Relaxed structures: LiAg2Al

One point defect at a time was put into LiAg2Al: Li vacancy; Al vacancy; Ag vacancy. The perfect cell has 32 atoms. Its lattice was held, and the atoms relaxed.

LiAg2Al (Fm-3m), relaxed in r2SCAN (VASP):
{"group": "Fm-3m", "cell": {"a": 6.274}, "sites": [["Ag", "8c", 0.25, 0.25, 0.25], ["Al", "4b", 0, 0, 0.5], ["Li", "4a", 0, 0, 0]]}

A neutral Li vacancy in LiAg2Al (Fm-3m), 32-atom cell, relaxed in r2SCAN (VASP):
{"group": "Fm-3m", "cell": {"a": 12.547}, "sites": [["Ag", "32f", 0.1216, 0.1216, 0.1216], ["Ag", "32f", 0.1257, 0.1257, 0.3743], ["Al", "8c", 0.25, 0.25, 0.25], ["Al", "24e", 0, 0, 0.2525], ["Li", "4b", 0, 0, 0.5], ["Li", "24d", 0, 0.25, 0.25]]}

A neutral Li vacancy in LiAg2Al (Fm-3m), 32-atom cell, relaxed in PBE (VASP):
{"group": "Fm-3m", "cell": {"a": 12.674}, "sites": [["Ag", "32f", 0.1219, 0.1219, 0.1219], ["Ag", "32f", 0.1256, 0.1256, 0.3744], ["Al", "8c", 0.25, 0.25, 0.25], ["Al", "24e", 0, 0, 0.252], ["Li", "4b", 0, 0, 0.5], ["Li", "24d", 0, 0.25, 0.25]]}

A neutral Al vacancy in LiAg2Al (Fm-3m), 32-atom cell, relaxed in r2SCAN (VASP):
{"group": "Fm-3m", "cell": {"a": 12.547}, "sites": [["Ag", "32f", 0.1228, 0.1228, 0.3772], ["Ag", "32f", 0.1248, 0.1248, 0.1248], ["Al", "4a", 0, 0, 0], ["Al", "24d", 0, 0.25, 0.25], ["Li", "8c", 0.25, 0.25, 0.25], ["Li", "24e", 0, 0, 0.247]]}

A neutral Al vacancy in LiAg2Al (Fm-3m), 32-atom cell, relaxed in PBE (VASP):
{"group": "Fm-3m", "cell": {"a": 12.674}, "sites": [["Ag", "32f", 0.1233, 0.1233, 0.3767], ["Ag", "32f", 0.1248, 0.1248, 0.1248], ["Al", "4a", 0, 0, 0], ["Al", "24d", 0, 0.25, 0.25], ["Li", "8c", 0.25, 0.25, 0.25], ["Li", "24e", 0, 0, 0.2475]]}

A neutral Ag vacancy in LiAg2Al (Fm-3m), 32-atom cell, relaxed in r2SCAN (VASP):
{"group": "F-43m", "cell": {"a": 12.547}, "sites": [["Ag", "4b", 0, 0, 0.5], ["Ag", "4c", 0.25, 0.25, 0.25], ["Ag", "4d", 0.25, 0.25, 0.75], ["Ag", "24f", 0, 0, 0.2533], ["Ag", "24g", 0.0021, 0.25, 0.25], ["Al", "16e", 0.1251, 0.1251, 0.8749], ["Al", "16e", 0.1252, 0.1252, 0.3748], ["Li", "16e", 0.1178, 0.1178, 0.1178], ["Li", "16e", 0.1254, 0.1254, 0.6254]]}

A neutral Ag vacancy in LiAg2Al (Fm-3m), 32-atom cell, relaxed in PBE (VASP):
{"group": "F-43m", "cell": {"a": 12.674}, "sites": [["Ag", "4b", 0, 0, 0.5], ["Ag", "4c", 0.25, 0.25, 0.25], ["Ag", "4d", 0.25, 0.25, 0.75], ["Ag", "24f", 0, 0, 0.2527], ["Ag", "24g", 0.0024, 0.25, 0.25], ["Al", "16e", 0.1249, 0.1249, 0.8751], ["Al", "16e", 0.125, 0.125, 0.375], ["Li", "16e", 0.118, 0.118, 0.118], ["Li", "16e", 0.1259, 0.1259, 0.6259]]}
